Computed properties of BaCu2HfSe4 (I222)

The starting structure is a calculated one from the Alexandria database (agm004787633).

How was it computed?
The geometry is from r2SCAN (our DFT code, 500 eV cutoff) under symmetry constraints. Single-point runs followed with the hybrid HSE06 (our DFT code). Values from PBEsol (our DFT code) and the machine-learned potential PET-OMAD-S follow a separate relaxation.

Computing times, on virtual CPUs of a shared AMD EPYC server
Method | k-points | One run
r2SCAN (our DFT code) | 5×5×5 | 1.7 min on 1 CPU
PBEsol (our DFT code) | 5×5×5 | 52 s on 1 CPU
rMS-RPBEl (VASP) | 5×5×5 | not given
SCAN (GPAW) | 5×5×5 | not given
DD-r2SCANH (VASP) | 3×3×3 | not given
HSE06 (our DFT code) | 3×3×3 | 80 s on 1 CPU
PET-OMAD-S | n/a | under 1 s on 1 CPU
One run is the wall time to compute the 8-atom cell from scratch, at fixed geometry with those k-points, plus any analysis of its bands, orbitals and charges, which differs between methods. One run of DD-r2SCANH (VASP) leaves out the run for its permittivity.

Where are the atoms?
data_BaCu2HfSe4
_symmetry_space_group_name_H-M 'I222'
_symmetry_Int_Tables_number 23
_cell_length_a 6.415
_cell_length_b 7.863
_cell_length_c 8.623
_cell_angle_alpha 90
_cell_angle_beta 90
_cell_angle_gamma 90
loop_
_atom_site_label
_atom_site_fract_x
_atom_site_fract_y
_atom_site_fract_z
Cu1 0 0.5 0.1421
Se1 0.2226 0.1826 0.3247
Ba1 0 0 0
Hf1 0 0 0.5

Ba has 8 Se at 3.42 to 3.46 Å; Hf has 4 Se at 2.53 Å.

What does the calculation predict?
Property | r2SCAN | HSE06 | PBEsol | PET-OMAD-S
Band gap (eV) | 1.52 | 2.16 | 1.05 | n/a
Formation energy (eV/atom) | −1.167 | n/a | −0.957 | −0.950
Volume per atom (Å³) | 27.18 | n/a | 25.55 | 25.47
Harmonic-mean electron mass (m_e) | 0.549 | n/a | 0.484 | n/a
Harmonic-mean hole mass (m_e) | 0.58 | n/a | 0.46 | n/a
Long-wavelength refractive index | 2.54 | n/a | n/a | n/a
Highest TO phonon at Γ (cm⁻¹) | 277 | n/a | 279 | 272

In r2SCAN the gap is indirect; the valence edge is mainly Cu d and Se p.

What is known of its stability?
At 0 K, r2SCAN finds a vibration that is very soft or unstable.